Crystal record: CoCu2Sn4 (C2/m)

This crystal was derived from NiCu2Sn4 (C2/m) by replacing Ni by Co.

Method
We optimised the atoms and lattice with plane-wave r2SCAN, keeping the symmetry. For comparison we relaxed it with the hybrid HSE12, PBEsol and the machine-learned potential PET-OMat-S.

Computing times, on virtual CPUs of a shared AMD EPYC server
Method | k-points | One run
r2SCAN | 10×10×7 | 2.4 min on 1 CPU
PBEsol | 10×10×7 | 1.7 min on 1 CPU
r2SCAN (second run) | 10×10×7 | 1.9 min on 1 CPU
HSE12 | 8×8×6 | 66 s on 8 CPUs
PET-OMat-S | n/a | under 1 s on 1 CPU
One run is the wall time to compute the 7-atom cell from scratch, at fixed geometry with those k-points, plus any analysis of its bands, orbitals and charges, which differs between methods.

The properties listed below are for a state with no moment on Co. HSE12 tends to make a metal's bands too wide and its moments too large, so a GGA is often nearer to measurement. HSE12 is a refit of the screened hybrid HSE06, with more exact exchange. The density of states is a broadened average over interpolated bands, and can be 20% or more from the value at the Fermi level itself.

Structure
data_CoCu2Sn4
_symmetry_space_group_name_H-M 'C2/m'
_symmetry_Int_Tables_number 12
_cell_length_a 12.332
_cell_length_b 4.083
_cell_length_c 5.376
_cell_angle_alpha 90
_cell_angle_beta 105.12
_cell_angle_gamma 90
loop_
_atom_site_label
_atom_site_fract_x
_atom_site_fract_y
_atom_site_fract_z
Co1 0 0 0
Cu1 0.2137 0 0.3458
Sn1 0.1691 0 0.8221
Sn2 0.5589 0 0.2958

Properties
Property | r2SCAN | HSE12 | PBEsol | PET-OMat-S
Formation energy (eV/atom) | 0.053 | n/a | −0.085 | −0.044
Volume per atom (Å³) | 18.67 | 18.65 | 18.31 | 19.20
Bulk modulus (GPa) | 95 | n/a | 99 | 80
Density of states at E_F (states/eV per atom) | 0.33 | 0.24 | 0.36 | n/a
Shear modulus (GPa) | 49 | n/a | 49 | 37
Debye temperature from elasticity (K) | 303 | n/a | 301 | 265
Highest phonon at Γ (cm⁻¹) | n/a | n/a | 255 | 243

It has no band gap in r2SCAN, and the states at the Fermi level are mainly Sn p and Co d. It has none in HSE12 either.

Stability
At 0 K, PBEsol finds no imaginary vibration at the zone centre. In r2SCAN it is unstable against its elements.